Relaxed structures: Pt2Ge

In Pt2Ge at 15 GPa, every Pt atom was replaced by Si, Co or Pd. Each began in the structure of Pt2Ge, and the atoms and the lattice relaxed at 15 GPa within its symmetry.

Si2Ge (P63/mmc), at 15 GPa, relaxed in PBEsol (Quantum ESPRESSO):
{"group": "P6_3/mmc", "cell": {"a": 4.357, "c": 5.088}, "sites": [["Ge", "2c", "1/3", "2/3", 0.25], ["Si", "2a", 0, 0, 0], ["Si", "2d", "1/3", "2/3", 0.75]]}

Co2Ge (P63/mmc), at 15 GPa, relaxed in PBEsol (Quantum ESPRESSO):
{"group": "P6_3/mmc", "cell": {"a": 3.877, "c": 4.817}, "sites": [["Co", "2a", 0, 0, 0], ["Co", "2d", "1/3", "2/3", 0.75], ["Ge", "2c", "1/3", "2/3", 0.25]]}

Pd2Ge (P63/mmc), at 15 GPa, relaxed in PBEsol (Quantum ESPRESSO):
{"group": "P6_3/mmc", "cell": {"a": 4.187, "c": 5.388}, "sites": [["Ge", "2c", "1/3", "2/3", 0.25], ["Pd", "2a", 0, 0, 0], ["Pd", "2d", "1/3", "2/3", 0.75]]}
